Computed properties of Na2HfF6 (Immm)

This crystal was modelled from Na2UF6 (Immm) by replacing U by Hf.

How was it computed?
Our DFT code relaxed the cell in PBEsol, with our DFT code's soft PAW datasets, plane waves to 420 eV, Gaussian smearing of 0.1 eV. That geometry also served for the hybrid HSE06 (VASP). A copy was also relaxed with the machine-learned potential SevenNet-l3i5.

Computing times, on virtual CPUs of a shared AMD EPYC server
Method | k-points | One run
PBEsol (our DFT code) | 7×7×7 | 37 s on 1 CPU
r2SCAN (our DFT code) | 7×7×7 | 31 s on 1 CPU
r2SCAN-L (VASP) | 7×7×7 | not given
r2SCAN+SOC (VASP) | 7×7×7 | not given
r2SCANh (VASP) | 4×4×4 | not given
HSE06 (VASP) | 4×4×4 | not given
HSE06+BSE (VASP) | 5×5×5 | not given
SevenNet-l3i5 | n/a | under 1 s on 1 CPU
One run is the wall time to compute the 9-atom cell from scratch, at fixed geometry with those k-points, plus any analysis of its bands, orbitals and charges, which differs between methods. The time of a method with +BSE in its name includes its semilocal bands and screening, but not the run whose gap it borrows.

A machine-learned potential finds that this structure, once disturbed, distorts and gains at least 33 meV per atom.

What does the calculation predict?
Band gap (eV): PBEsol gives 6.52, HSE06 gives 8.71
Formation energy (eV/atom): PBEsol gives −3.341
Volume per atom (Å³): PBEsol gives 12.50, SevenNet-l3i5 gives 12.80
Bulk modulus (GPa): PBEsol gives 55, SevenNet-l3i5 gives 49
Harmonic-mean electron mass (m_e): PBEsol gives 4.004

In PBEsol the gap is nearly direct; the valence edge is mainly F p; the conduction edge is mainly Hf d. Excitons were added by the Bethe-Salpeter equation (HSE06+BSE, in VASP), on PBEsol bands moved rigidly to the gap of HSE06. In tests, such excitons' binding energies lay up to 35% above those of published calculations. The ions are held still. In a polar crystal their screening weakens the real binding, at times severalfold if it is well under 1 eV. The equation's k-mesh and limited bands can put its refractive index 5% off, or 10% near the absorption edge. HSE06's gap is often 1 to 3 eV too narrow in a wide-gap crystal, and about 1 eV in a thin film, which puts the excitons too low by as much, and an index up to 15% too high. In HSE06+BSE, the lowest direct exciton's binding energy is 2.86 eV, the lowest bright exciton's energy is 6.33 eV and the mean refractive index at 589 nm is 1.53. The binding energy counts from the smallest direct gap, and that exciton is dark or weak.

What is known of its stability?
At 0 K, PBEsol finds no imaginary vibration at the zone centre, though SevenNet-l3i5 finds it unstable, with imaginary vibration in a supercell of 72 atoms (down to 95i cm⁻¹).

Where are the atoms?
The crystal is orthorhombic (Immm). Its primitive cell in extended XYZ format, in Å:
9
Lattice="-3.7417 0 0 0 5.4147 0 1.8709 -2.7073 -5.5514" pbc="T T T"
F 0 4.152 -1.617
F -1.871 -1.445 -3.934
F -1.871 1.445 -3.934
F -1.871 1.147 0
F 0 1.263 -1.617
F -1.871 4.268 0
Na -1.871 2.707 -1.906
Na 0 0 -3.646
Hf 0 0 0

Na has 8 F at 2.38 to 2.46 Å; Hf has 8 F at 2.05 to 2.19 Å.